Relaxed structures: SnSi5C6

One point defect at a time was put into SnSi5C6: C vacancy (site 1 of 6); Si vacancy (site 1 of 5). The perfect cell has 36 atoms. Its lattice was held, and the atoms relaxed.

SnSi5C6 (Cm), relaxed in r2SCAN (VASP):
{"group": "Cm", "cell": {"a": 11.717, "b": 3.15, "c": 7.559, "beta": 105.76}, "sites": [["C", "2a", 0.0113, 0.5, 0.1509], ["C", "2a", 0.0589, 0.5, 0.7453], ["C", "2a", 0.1801, 0, 0.4896], ["C", "2a", 0.2372, 0, 0.1308], ["C", "2a", 0.3583, 0.5, 0.8066], ["C", "2a", 0.4041, 0.5, 0.4284], ["Si", "2a", 0.0522, 0, 0.6053], ["Si", "2a", 0.108, 0, 0.2298], ["Si", "2a", 0.2791, 0.5, 0.551], ["Si", "2a", 0.3896, 0, 0.2831], ["Si", "2a", 0.4472, 0, 0.8826], ["Sn", "2a", 0.224, 0.5, 0.9465]]}

A neutral C vacancy (site 1 of 6) in SnSi5C6 (Cm), 36-atom cell, relaxed in r2SCAN (VASP):
35
Lattice="-5.8587 4.7247 0.0087 5.8587 4.7247 -0.0087 2.0426 0 -7.2776" pbc="T T T"
C -1.337 4.748 -6.354
C 4.521 6.276 -6.363
C 1.822 1.571 -6.198
C 4.468 3.15 -6.2
C 1.822 4.729 -6.198
C 1.877 7.874 -6.147
Si -3.032 4.753 -5.592
Si 2.827 6.271 -5.601
Si 2.658 3.15 -5.506
Si 0.127 1.563 -5.244
Si 0.127 4.736 -5.244
Si 0.172 7.874 -5.187
C -0.088 3.15 -4.225
C 5.967 4.742 -4.166
C 0.108 6.283 -4.158
C -2.681 4.808 -3.705
C 3.177 6.216 -3.713
Si -1.699 3.15 -3.276
Si 4.334 4.629 -3.209
Si -1.525 6.396 -3.2
Si 1.359 3.15 -3.078
Si -4.393 4.753 -2.868
Si 1.466 6.271 -2.877
C 1.236 1.62 -1.908
C 1.236 4.679 -1.908
C 1.235 7.874 -1.872
C -1.276 3.15 -1.423
C 4.63 4.718 -1.353
C -1.228 6.306 -1.344
Si -0.367 1.601 -0.869
Si -0.367 4.699 -0.869
Si -0.332 7.874 -0.814
Sn -3.121 3.15 -0.383
Sn 2.715 4.676 -0.381
Sn -3.144 6.349 -0.372

A neutral C vacancy (site 1 of 6) in SnSi5C6 (Cm), 36-atom cell, relaxed in PBEsol (VASP):
35
Lattice="-5.8584 4.7253 0.0085 5.8584 4.7253 -0.0085 2.0423 0 -7.2733" pbc="T T T"
C -1.34 4.748 -6.353
C 4.519 6.277 -6.362
C 1.822 1.572 -6.195
C 4.464 3.15 -6.195
C 1.822 4.728 -6.195
C 1.874 7.876 -6.144
Si -3.038 4.754 -5.589
Si 2.82 6.272 -5.597
Si 2.661 3.15 -5.494
Si 0.13 1.565 -5.241
Si 0.13 4.736 -5.241
Si 0.174 7.876 -5.184
C -0.086 3.15 -4.223
C 5.965 4.743 -4.164
C 0.106 6.283 -4.155
C -2.68 4.81 -3.702
C 3.178 6.215 -3.711
Si -1.701 3.15 -3.277
Si 4.322 4.633 -3.214
Si -1.537 6.392 -3.206
Si 1.371 3.15 -3.077
Si -4.392 4.754 -2.863
Si 1.466 6.272 -2.872
C 1.241 1.624 -1.904
C 1.241 4.677 -1.904
C 1.237 7.876 -1.87
C -1.277 3.15 -1.424
C 4.628 4.719 -1.355
C -1.23 6.307 -1.346
Si -0.365 1.602 -0.867
Si -0.365 4.698 -0.867
Si -0.332 7.876 -0.812
Sn -3.118 3.15 -0.384
Sn 2.718 4.675 -0.379
Sn -3.14 6.351 -0.371

A neutral Si vacancy (site 1 of 5) in SnSi5C6 (Cm), 36-atom cell, spin-polarized, relaxed in r2SCAN (VASP) (doubtful: the run may have ended in a false, metastable or unconverged electronic or spin state):
35
Lattice="-5.8587 4.7247 0.0087 5.8587 4.7247 -0.0087 2.0426 0 -7.2776" pbc="T T T"
C 4.547 3.15 -6.329
C -1.29 4.73 -6.312
C 4.568 6.294 -6.321
C 1.866 1.576 -6.167
C 1.866 4.723 -6.167
C 1.874 7.874 -6.181
Si 2.817 3.15 -5.593
Si -3.015 4.727 -5.592
Si 2.843 6.298 -5.601
Si 0.204 1.558 -5.195
Si 0.204 4.741 -5.195
Si 0.17 7.874 -5.217
C -0.117 3.15 -4.277
C 5.917 4.722 -4.173
C 0.058 6.302 -4.165
C 3.363 3.15 -3.811
C -2.707 4.73 -3.704
C 3.151 6.294 -3.713
Si -1.693 3.15 -3.261
Si 4.202 4.734 -3.266
Si -1.657 6.29 -3.257
Si -4.434 4.731 -2.885
Si 1.425 6.294 -2.894
C 1.211 7.874 -1.86
C 1.166 1.411 -1.762
C 1.166 4.888 -1.762
C -1.257 3.15 -1.408
C 4.58 4.717 -1.408
C -1.279 6.307 -1.399
Si -0.377 7.874 -0.856
Si -0.396 1.567 -0.84
Si -0.396 4.733 -0.84
Sn -3.129 3.15 -0.39
Sn 2.717 4.698 -0.431
Sn -3.141 6.327 -0.422

A neutral Si vacancy (site 1 of 5) in SnSi5C6 (Cm), 36-atom cell, spin-polarized, relaxed in PBEsol (VASP) (doubtful):
35
Lattice="-5.8584 4.7253 0.0085 5.8584 4.7253 -0.0085 2.0423 0 -7.2733" pbc="T T T"
C 4.539 3.15 -6.325
C -1.29 4.727 -6.31
C 4.568 6.298 -6.319
C 1.864 1.573 -6.165
C 1.864 4.727 -6.165
C 1.869 7.876 -6.177
Si 2.803 3.15 -5.588
Si -3.02 4.725 -5.592
Si 2.839 6.301 -5.6
Si 0.206 1.558 -5.191
Si 0.206 4.742 -5.191
Si 0.166 7.876 -5.214
C -0.113 3.15 -4.277
C 5.916 4.721 -4.17
C 0.057 6.305 -4.161
C 3.359 3.15 -3.811
C -2.705 4.729 -3.704
C 3.154 6.297 -3.713
Si -1.689 3.15 -3.264
Si 4.198 4.734 -3.266
Si -1.661 6.292 -3.257
Si -4.428 4.731 -2.885
Si 1.43 6.295 -2.893
C 1.217 7.876 -1.85
C 1.171 1.404 -1.76
C 1.171 4.896 -1.76
C -1.252 3.15 -1.41
C 4.578 4.716 -1.406
C -1.281 6.31 -1.397
Si -0.394 1.563 -0.836
Si -0.394 4.737 -0.836
Si -0.377 7.876 -0.849
Sn -3.121 3.15 -0.389
Sn 2.715 4.699 -0.43
Sn -3.144 6.326 -0.422
